Relaxed structures: ScAlN2

One point defect at a time was put into strained ScAlN2: N vacancy; Sc vacancy; Al vacancy. The perfect cell has 36 atoms. Its lattice was held, and the atoms relaxed.

ScAlN2 (C2/m), under +1% of biaxial strain in the (11-20) plane ({110} on the underlying cubic axes), relaxed in PBE (VASP):
{"group": "C2/m", "cell": {"a": 5.349, "b": 3.044, "c": 5.3, "beta": 109.66}, "sites": [["Al", "2a", 0, 0, 0], ["N", "4i", 0.2422, 0.5, 0.2302], ["Sc", "2d", 0, 0.5, 0.5]]}

A neutral N vacancy in ScAlN2 (C2/m), under +1% of biaxial strain in the (11-20) plane ({110} on the underlying cubic axes), 36-atom cell, relaxed in PBE (VASP):
35
Lattice="4.3999 2.5184 -4.5659 -4.3999 -2.5184 -4.5659 -7.099 5.0369 0" pbc="T T T"
N 0.752 1.215 -7.595
N -7.886 3.832 -7.605
Al -5.287 0.004 -6.088
N -6.975 1.306 -6.088
Sc 1.748 2.516 -6.088
Sc -3.588 2.552 -6.088
N -5.418 3.731 -6.088
N -0.147 3.703 -6.088
Al -7.026 4.969 -6.088
Sc -7.941 0.006 -4.567
N -4.509 1.219 -4.573
N 0.752 1.215 -4.58
Al -6.2 2.518 -4.562
Al 4.391 2.514 -4.568
N -7.886 3.832 -4.571
N -2.579 3.813 -4.572
Sc -4.436 5.042 -4.56
N -1.025 6.247 -4.56
N -6.078 -1.217 -4.548
Sc -2.662 -0.033 -4.533
Al -0.873 2.576 -4.505
Al -5.273 0.058 -3.105
N -1.678 1.302 -3.062
Sc 1.738 2.486 -3.077
Al -0.008 -0.004 -3.042
N -6.979 1.295 -3.038
Sc -8.836 2.523 -3.049
Sc -3.542 2.524 -3.043
N -5.425 3.729 -3.049
N -0.109 3.738 -3.036
Al -1.8 5.036 -3.048
N 0.777 1.224 -1.522
Al -6.198 2.52 -1.522
N -7.879 3.825 -1.522
Sc -4.466 5.03 -1.522

A neutral Sc vacancy in ScAlN2 (C2/m), under +1% of biaxial strain in the (11-20) plane ({110} on the underlying cubic axes), 36-atom cell, spin-polarized, relaxed in PBE (VASP):
{"group": "C2/m", "cell": {"a": 10.139, "b": 9.132, "c": 8.704, "beta": 114.86}, "sites": [["Al", "2c", 0, 0, 0.5], ["Al", "4h", 0, 0.3313, 0.5], ["Al", "4i", 0.1718, 0.5, 0.8412], ["Al", "8j", 0.1614, 0.1597, 0.8371], ["N", "4i", 0.0114, 0, 0.7365], ["N", "4i", 0.1566, 0.5, 0.5863], ["N", "4i", 0.1748, 0.5, 0.0819], ["N", "8j", 0.0064, 0.3318, 0.7486], ["N", "8j", 0.1581, 0.1681, 0.5824], ["N", "8j", 0.1845, 0.1712, 0.0817], ["Sc", "4g", 0, 0.3243, 0], ["Sc", "4i", 0.1675, 0.5, 0.3328], ["Sc", "8j", 0.1651, 0.163, 0.3252]]}

A neutral Al vacancy in ScAlN2 (C2/m), under +1% of biaxial strain in the (11-20) plane ({110} on the underlying cubic axes), 36-atom cell, relaxed in PBE (VASP):
{"group": "C2/m", "cell": {"a": 10.139, "b": 9.132, "c": 8.704, "beta": 114.86}, "sites": [["Al", "4g", 0, 0.3324, 0], ["Al", "4i", 0.1682, 0.5, 0.3298], ["Al", "8j", 0.1689, 0.1674, 0.3287], ["N", "4i", 0.018, 0, 0.2668], ["N", "4i", 0.1601, 0.5, 0.084], ["N", "4i", 0.1743, 0.5, 0.581], ["N", "8j", 0.0111, 0.3345, 0.2479], ["N", "8j", 0.1689, 0.1795, 0.0941], ["N", "8j", 0.1757, 0.1668, 0.5832], ["Sc", "2c", 0, 0, 0.5], ["Sc", "4h", 0, 0.3325, 0.5], ["Sc", "4i", 0.1734, 0.5, 0.8349], ["Sc", "8j", 0.1559, 0.1629, 0.8396]]}
